Crystal record: CaTiPt2Sn (I-4m2)

CaTiPt2Sn was derived from CaTiPt2Al (I-4m2) by replacing Al by Sn.

Method
r2SCAN: meta-GGA DFT (our DFT code), gave the structure
HSE06: hybrid DFT (our DFT code), relaxed for itself
PBEsol: plane-wave DFT (our DFT code), relaxed for itself
PET-MAD-S 1.6: machine-learned potential, relaxed for itself

Computing times, on virtual CPUs of a shared AMD EPYC server
Method | k-points | One run
r2SCAN (our DFT code) | 9×9×9 | 85 s on 1 CPU
r2SCAN (VASP) | 9×9×9 | not given
PBEsol (our DFT code) | 9×9×9 | 31 s on 1 CPU
r2SCAN+SOC (our DFT code) | 9×9×9 | 2.1 min on 6 CPUs
OFR2 (VASP) | 9×9×9 | not given
HSE06 (our DFT code) | 7×7×7 | 66 s on 4 CPUs
HISS (our DFT code) | 7×7×7 | 60 s on 4 CPUs
PET-MAD-S 1.6 | n/a | under 1 s on 1 CPU
One run is the wall time to compute the 5-atom cell from scratch, at fixed geometry with those k-points, plus any analysis of its bands, orbitals and charges, which differs between methods.

HSE06 tends to make a metal's bands too wide and its moments too large, so a GGA is often nearer to measurement. The density of states is a broadened average over interpolated bands, and can be 20% or more from the value at the Fermi level itself.

Structure
data_CaTiPt2Sn
_symmetry_space_group_name_H-M 'I-4m2'
_symmetry_Int_Tables_number 119
_cell_length_a 4.198
_cell_length_b 4.198
_cell_length_c 11.725
_cell_angle_alpha 90
_cell_angle_beta 90
_cell_angle_gamma 90
loop_
_atom_site_label
_atom_site_fract_x
_atom_site_fract_y
_atom_site_fract_z
Sn1 0.5 0 0.25
Ca1 0 0 0
Ti1 0 0.5 0.25
Pt1 0 0 0.3903

Stability
At 0 K, r2SCAN finds no imaginary vibration at the zone centre.

Properties
Property | Method and value
Formation energy (eV/atom) | r2SCAN gives −0.871, HSE06 gives −0.861, PBEsol gives −0.791, PET-MAD-S 1.6 gives −0.889
Volume per atom (Å³) | r2SCAN gives 20.66, HSE06 gives 20.59, PBEsol gives 20.27, PET-MAD-S 1.6 gives 20.84
Bulk modulus (GPa) | HSE06 gives 118, PBEsol gives 119, PET-MAD-S 1.6 gives 112
Density of states at E_F (states/eV per atom) | r2SCAN gives 0.71, HSE06 gives 0.57, PBEsol gives 0.75
Shear modulus (GPa) | PBEsol gives 28, PET-MAD-S 1.6 gives 32
Debye temperature from elasticity (K) | PBEsol gives 208, PET-MAD-S 1.6 gives 224

It has no band gap in r2SCAN. It has none in HSE06 or HISS either.